Relaxed structures: Hf2Ti2NbN5

The amount of Zr in Hf2Ti2NbN5 was varied, by putting it in place of one Hf atom (site 1 of 2) in cells of 30 and 20 atoms. In each cell the atoms and the lattice relaxed.

Hf2Ti2NbN5 (R3m), relaxed in r2SCAN:
{"group": "R3m", "cell": {"a": 3.117, "c": 37.903}, "sites": [["Hf", "3a", 0, 0, 0.2009], ["Hf", "3a", 0, 0, 0.9999], ["N", "3a", 0, 0, 0.097], ["N", "3a", 0, 0, 0.2994], ["N", "3a", 0, 0, 0.5001], ["N", "3a", 0, 0, 0.7012], ["N", "3a", 0, 0, 0.9015], ["Nb", "3a", 0, 0, 0.7977], ["Ti", "3a", 0, 0, 0.4017], ["Ti", "3a", 0, 0, 0.6006]]}

Hf2Ti2NbN5 (R3m), relaxed in PBEsol:
{"group": "R3m", "cell": {"a": 3.095, "c": 37.668}, "sites": [["Hf", "3a", 0, 0, 0], ["Hf", "3a", 0, 0, 0.7991], ["N", "3a", 0, 0, 0.0981], ["N", "3a", 0, 0, 0.2984], ["N", "3a", 0, 0, 0.5004], ["N", "3a", 0, 0, 0.701], ["N", "3a", 0, 0, 0.9027], ["Nb", "3a", 0, 0, 0.2021], ["Ti", "3a", 0, 0, 0.3994], ["Ti", "3a", 0, 0, 0.5987]]}

Zr substituting for Hf (site 1 of 2) in Hf2Ti2NbN5 (R3m), 16.7% Zr, relaxed in r2SCAN:
30
Lattice="0.0003 -5.4024 -0.0012 4.679 -2.7014 -0.0023 -1.5644 0.9032 12.6416" pbc="T T T"
Zr 3.119 -5.402 0.009
Hf 1.559 -2.701 0.002
Hf 0 0 0.003
N 1.536 -4.488 1.305
N 0.023 -1.787 1.306
N 3.119 -1.828 1.305
Ti 0.001 -3.602 2.501
Ti 3.118 -3.6 2.5
Ti 1.558 -0.9 2.501
N 3.118 -5.402 3.735
N 1.558 -2.7 3.74
N -0.002 0.001 3.741
Hf 1.558 -4.501 5.02
Hf -0.002 -1.8 5.024
Hf 3.118 -1.8 5.022
N -0.007 -3.598 6.317
N 3.121 -3.6 6.314
N 1.559 -0.903 6.315
Nb 0.01 -5.395 7.663
Nb 3.103 -5.393 7.667
Nb 1.558 -2.713 7.663
N 3.117 -7.201 8.944
N -0.003 -1.8 8.946
N 1.555 -4.499 8.973
Ti -0.008 -3.597 10.056
Ti 3.121 -3.595 10.054
Ti 1.555 -0.905 10.056
N 3.138 -5.413 11.309
N 1.555 -2.672 11.311
N -0.028 -0.01 11.312

Zr substituting for Hf (site 1 of 2) in Hf2Ti2NbN5 (R3m), 16.7% Zr, relaxed in PBEsol:
30
Lattice="0.0004 -5.3644 -0.0014 4.6463 -2.6825 -0.0027 -1.5543 0.8974 12.561" pbc="T T T"
Zr 3.097 -5.364 0.001
N 1.529 -4.459 1.306
N 0.019 -1.777 1.307
N 3.098 -1.81 1.306
Ti 1.549 -6.257 2.487
Ti -0.002 -3.575 2.488
Ti 3.097 -3.577 2.487
N 3.096 -5.364 3.698
N 1.546 -2.681 3.701
N -0.002 0.002 3.703
Hf 1.547 -4.47 4.992
Hf -0.002 -1.787 4.994
Hf 3.095 -1.787 4.992
N -0.004 -3.574 6.295
N 3.096 -3.574 6.293
N 1.546 -0.894 6.295
Nb 0.001 -5.361 7.611
Nb 3.09 -5.36 7.612
Nb 1.546 -2.685 7.611
N 1.545 -4.468 8.893
N -0.003 -1.786 8.886
N 3.094 -1.786 8.884
Ti -0.004 -3.574 10.002
Ti 3.094 -3.573 10
Ti 1.544 -0.893 10.001
N 3.111 -5.372 11.223
N 1.544 -2.658 11.225
N -0.023 -0.007 11.226
Hf -0.006 -1.785 12.558
Hf 3.092 -1.785 12.556

Zr substituting for Hf (site 1 of 2) in Hf2Ti2NbN5 (R3m), 25% Zr, relaxed in r2SCAN:
20
Lattice="1.5594 -2.701 0 -1.5594 -2.701 0 -1.5594 0.9003 -25.3209" pbc="T T T"
Hf 0 -1.801 -25.317
N -1.559 -0.9 -24.035
Ti -1.559 -2.701 -22.822
N 0 -1.801 -21.589
Hf -1.559 -0.9 -20.303
N -1.559 -2.701 -19.015
Nb 0 -1.801 -17.664
N -1.559 -0.9 -16.373
Ti -1.559 -2.701 -15.254
N 0 -1.801 -14.03
Zr 0 -3.601 -12.654
N -1.559 -2.701 -11.307
Ti 0 -1.801 -10.146
N 0 -3.601 -8.895
Hf -1.559 -2.701 -7.608
N 0 -1.801 -6.319
Nb 0 -3.601 -4.968
N -1.559 -2.701 -3.675
Ti 0 -1.801 -2.589
N 0 -3.601 -1.307

Zr substituting for Hf (site 1 of 2) in Hf2Ti2NbN5 (R3m), 25% Zr, relaxed in PBEsol:
20
Lattice="1.5482 -2.6815 0 -1.5482 -2.6815 0 -1.5482 0.8938 -25.1643" pbc="T T T"
N -1.548 -0.894 -23.873
Ti -1.548 -2.682 -22.677
N 0 -1.788 -21.468
Hf -1.548 -0.894 -20.175
N -1.548 -2.682 -18.875
Nb 0 -1.788 -17.556
N -1.548 -0.894 -16.279
Ti -1.548 -2.682 -15.15
N 0 -1.788 -13.951
Zr -1.548 -0.894 -12.581
N -1.548 -2.682 -11.235
Ti 0 -1.788 -10.079
N 0 -3.575 -8.855
Hf -1.548 -2.682 -7.562
N 0 -1.788 -6.261
Nb 0 -3.575 -4.943
N -1.548 -2.682 -3.665
Ti 0 -1.788 -2.558
N 0 -3.575 -1.317
Hf 0 0 0
